Relaxed structures: Mn3Co3Sn2

A uniaxial stress strained Mn3Co3Sn2 along [100]. Positive strain is tensile. The atoms and the rest of the lattice relaxed, so that the only stress is the imposed one.

Mn3Co3Sn2 (P4mm), +0.75% uniaxial strain along [100], spin-polarized, not the ground state, relaxed in PBEsol (VASP):
{"group": "Pmm2", "cell": {"a": 3.824, "b": 3.852, "c": 7.146}, "sites": [["Co", "1b", 0, 0.5, 0.2507], ["Co", "1c", 0.5, 0, 0.251], ["Co", "1d", 0.5, 0.5, 0.0017], ["Mn", "1b", 0, 0.5, 0.7532], ["Mn", "1c", 0.5, 0, 0.7531], ["Mn", "1d", 0.5, 0.5, 0.4843], ["Sn", "1a", 0, 0, 0.0129], ["Sn", "1a", 0, 0, 0.4932]]}

Mn3Co3Sn2 (P4mm), +1.5% uniaxial strain along [100], spin-polarized, not the ground state, relaxed in PBEsol (VASP):
{"group": "Pmm2", "cell": {"a": 3.828, "b": 3.88, "c": 7.1}, "sites": [["Co", "1b", 0, 0.5, 0.2506], ["Co", "1c", 0.5, 0, 0.2511], ["Co", "1d", 0.5, 0.5, 0.0013], ["Mn", "1b", 0, 0.5, 0.7534], ["Mn", "1c", 0.5, 0, 0.7532], ["Mn", "1d", 0.5, 0.5, 0.4842], ["Sn", "1a", 0, 0, 0.0131], ["Sn", "1a", 0, 0, 0.4931]]}

Mn3Co3Sn2 (P4mm), +2.25% uniaxial strain along [100], spin-polarized, not the ground state, relaxed in PBEsol (VASP):
{"group": "Pmm2", "cell": {"a": 3.833, "b": 3.909, "c": 7.053}, "sites": [["Co", "1b", 0, 0.5, 0.2504], ["Co", "1c", 0.5, 0, 0.2511], ["Co", "1d", 0.5, 0.5, 0.0009], ["Mn", "1b", 0, 0.5, 0.7536], ["Mn", "1c", 0.5, 0, 0.7533], ["Mn", "1d", 0.5, 0.5, 0.4842], ["Sn", "1a", 0, 0, 0.0134], ["Sn", "1a", 0, 0, 0.493]]}

Mn3Co3Sn2 (P4mm), +2.25% uniaxial strain along [100], other dimensions held, spin-polarized, not the ground state, relaxed in PBEsol (VASP):
{"group": "Pmm2", "cell": {"a": 3.823, "b": 3.909, "c": 7.188}, "sites": [["Co", "1b", 0, 0.5, 0.2498], ["Co", "1c", 0.5, 0, 0.2506], ["Co", "1d", 0.5, 0.5, 0.0022], ["Mn", "1b", 0, 0.5, 0.7542], ["Mn", "1c", 0.5, 0, 0.7536], ["Mn", "1d", 0.5, 0.5, 0.4834], ["Sn", "1a", 0, 0, 0.0132], ["Sn", "1a", 0, 0, 0.493]]}
